Relaxed structures: Ge8S2Se5Te

The amount of P in Ge8S2Se5Te was varied, by putting it in place of one Se atom (site 5 of 5) in cells of 32 and 16 atoms. In each cell the atoms and the lattice relaxed.

Ge8S2Se5Te (Pm), relaxed in rev-vdW-DF2 (VASP):
{"group": "Pm", "cell": {"a": 8.798, "b": 3.885, "c": 10.978, "beta": 90.55}, "sites": [["Ge", "1a", 0.2864, 0, 0.3757], ["Ge", "1a", 0.4309, 0, 0.8823], ["Ge", "1a", 0.8089, 0, 0.3692], ["Ge", "1a", 0.9354, 0, 0.8787], ["Ge", "1b", 0.0547, 0.5, 0.1163], ["Ge", "1b", 0.1985, 0.5, 0.6344], ["Ge", "1b", 0.5601, 0.5, 0.1105], ["Ge", "1b", 0.699, 0.5, 0.6372], ["S", "1b", 0.2519, 0.5, 0.8527], ["S", "1b", 0.7562, 0.5, 0.8542], ["Se", "1a", 0.0006, 0, 0.6478], ["Se", "1a", 0.2501, 0, 0.1419], ["Se", "1a", 0.5013, 0, 0.6544], ["Se", "1a", 0.7554, 0, 0.136], ["Se", "1b", 0.0039, 0.5, 0.3486], ["Te", "1b", 0.5066, 0.5, 0.3602]]}

P substituting for Se (site 5 of 5) in Ge8S2Se5Te (Pm), 10% P, relaxed in rev-vdW-DF2 (VASP):
32
Lattice="0 -7.6762 0 8.7465 0 -0.0676 -0.0802 3.8381 10.9586" pbc="T T T"
Ge 4.926 -5.757 1.119
Ge 4.892 -1.919 1.198
Ge 0.467 -1.919 1.271
Ge 0.389 -5.757 1.427
Se 2.165 -3.85 1.518
Se 6.619 -3.835 1.463
Se 2.165 0.012 1.518
Se 6.619 -0.003 1.463
P 0.09 -5.757 3.844
Se 0.052 -1.919 3.841
Te 4.404 -5.757 3.887
Te 4.396 -1.919 3.935
Ge 7.195 -3.954 4.049
Ge 7.195 0.116 4.049
Ge 2.443 -3.86 4.073
Ge 2.443 0.022 4.073
Ge 1.675 -1.919 6.911
Ge 6.061 -1.919 6.909
Ge 1.646 1.919 6.876
Ge 6.062 1.919 6.923
Se 8.66 -3.833 7.017
Se 8.66 -0.005 7.017
Se 4.312 -3.84 7.107
Se 4.312 0.002 7.107
S 2.112 -1.919 9.305
S 6.51 -1.919 9.317
S 2.112 1.919 9.298
S 6.508 1.919 9.311
Ge 3.692 -3.84 9.617
Ge 8.093 -3.831 9.598
Ge 3.692 0.002 9.617
Ge 8.093 -0.007 9.598
